Relaxed structures: HfZr2TiO8

One point defect at a time was put into HfZr2TiO8: O vacancy (3-fold site); Zr vacancy; Ti interstitial. The perfect cell has 24 atoms. Its lattice was held, and the atoms relaxed.

HfZr2TiO8 (P-42m), relaxed in PBEsol (VASP):
{"group": "P-42m", "cell": {"a": 5.046, "c": 5.034}, "sites": [["Hf", "1b", 0.5, 0.5, 0.5], ["O", "4n", 0.2133, 0.2133, 0.2877], ["O", "4n", 0.2932, 0.2932, 0.7899], ["Ti", "1c", 0, 0, 0.5], ["Zr", "2e", 0, 0.5, 0]]}

A neutral O vacancy (3-fold site) in HfZr2TiO8 (P-42m), 24-atom cell, relaxed in PBEsol (VASP):
23
Lattice="5.0465 0 5.0342 0 5.0465 5.0342 -5.0465 0 5.0342" pbc="T T T"
Ti -0.016 0.016 2.543
O 1.199 1.064 3.551
O -1.41 1.41 3.919
Zr 2.54 0.016 5.021
Zr -2.542 0.001 5.059
Zr -0.001 2.542 5.059
O -3.554 1.479 6.062
O 1.467 1.49 6.098
O -1.479 3.554 6.062
O 3.997 1.049 6.381
O 1.068 3.979 6.51
O -1.117 1.117 6.559
Hf -2.542 2.542 7.535
Ti -0.017 0.017 7.568
Hf 2.497 2.55 7.567
O 1.044 1.119 8.632
O -1.064 3.848 8.585
O 3.927 4.003 8.632
O -3.584 3.584 9.04
O 1.482 3.564 9.024
Zr -0.016 2.506 10.055
O -1.49 3.58 11.132
O 1.091 3.955 11.558

A neutral Zr vacancy in HfZr2TiO8 (P-42m), 24-atom cell, relaxed in PBEsol (VASP):
{"group": "F222", "cell": {"a": 10.068, "b": 10.093, "c": 10.093}, "sites": [["Hf", "8h", 0.25, 0.25, 0.5008], ["O", "16k", 0.0997, 0.1523, 0.5985], ["O", "16k", 0.1225, 0.1493, 0.1209], ["O", "16k", 0.1359, 0.0985, 0.3638], ["O", "16k", 0.158, 0.117, 0.8453], ["Ti", "8i", 0.25, 0.0113, 0.25], ["Zr", "4b", 0, 0, 0.5], ["Zr", "8j", 0.0001, 0.25, 0.25]]}

A neutral Ti interstitial in HfZr2TiO8 (P-42m), 24-atom cell, relaxed in PBEsol (VASP):
{"group": "I-4m2", "cell": {"a": 7.137, "c": 10.068}, "sites": [["Hf", "2c", 0, 0.5, 0.25], ["Hf", "2d", 0, 0.5, 0.75], ["O", "8i", 0, 0.2173, 0.3577], ["O", "8i", 0, 0.2274, 0.8549], ["O", "8i", 0, 0.2802, 0.6023], ["O", "8i", 0, 0.2811, 0.113], ["Ti", "2b", 0, 0, 0.5], ["Ti", "4e", 0, 0, 0.2427], ["Zr", "8g", 0.2391, 0.2391, 0]]}
